Gd3YV4O16 (C222)

The starting structure is Materials Project mp-1224710.

VASP relaxed the atoms and the lattice in PBE+U, with PBE PAW potentials (O, V_pv, Y_sv, Gd), a 520 eV cutoff, Gaussian smearing of 0.05 eV, U = 3.25 eV on V d, U = 6 eV on Gd f and 4×4×2 k-points along the computed cell's own vectors. The spins are collinear and spin–orbit coupling is left out, so no moment has an orbital part. An atom's moment is the part within a sphere round it, so the atoms' moments needn't add up to the cell's. In a test, a search of spin orders like the one below ended with antiparallel spins for three in four known antiferromagnets, and with parallel ones for seven in eight ferromagnets.

Computing times, on virtual CPUs of a shared server
Method | k-points | Work | Runs | Total CPU time
PBE+U (VASP) | 4×4×2 | 1 cell of 24 atoms, relaxed | 4 | 8.1 h
A total includes any relaxation, mostly from another method's geometry, and further runs for band edges, spin states, other properties or references, whose cells and meshes can differ.

The PBE+U formation energy is against the pure elements, each relaxed by the same method but with no U on V. It includes the fitted corrections of Wang et al. (2021) that the Materials Project uses: −0.687 eV for each O and −1.700 eV for each V. In a test on known compounds, such values lay typically 0.05 eV per atom from measured enthalpies, and over 0.18 in one case of ten. It doesn't show whether the crystal is stable against other compounds.

The crystal is orthorhombic, C222 (No. 21), with a = 6.405 Å, b = 10.299 Å, c = 10.305 Å. These and the sites are of the conventional cell, and the computed one has 24 atoms.

Element | Site | Position | Spin moment in PBE+U (μB)
O | 8l | 0.0767, 0.1572, 0.3446 | 0.00
O | 8l | 0.0763, 0.3413, 0.1605 | −0.01
O | 8l | 0.3240, 0.0910, 0.5911 | −0.01
O | 8l | 0.3258, 0.5917, 0.0916 | −0.01
V | 4k | 1/4, 1/4, 0.2530 | 0.00
V | 2c | 0, 1/2, 1/2 | 0.00
V | 2a | 0, 0, 0 | 0.00
Y | 2d | 0, 0, 1/2 | 0.00
Gd | 2b | 0, 1/2, 0 | 6.84
Gd | 4k | 1/4, 1/4, 0.7486 | 6.84

Property | Method and value
Net spin moment of the 24-atom cell | PBE+U gives 21.00 μB
Formation energy | PBE+U gives −3.183 eV/atom
Volume | PBE+U gives 14.16 Å³ per atom

In PBE+U the state given has parallel spins, and a gap at the computed k-points. Its spins started with sizes of 3 μB on V and 7 μB on Gd. The crystal was first relaxed from a start with parallel spins, and two other patterns of signs were then tried at that geometry. The first state is the one given. The nearest other had antiparallel spins that don't cancel, with a net moment of 7.00 μB for this cell, and lay within 1 meV per atom of Gd of it, above or below. So small a difference leaves the true order open. The relaxation kept the symmetry of the atoms and their starting spins. Any distortions of under 0.02 Å were then averaged out.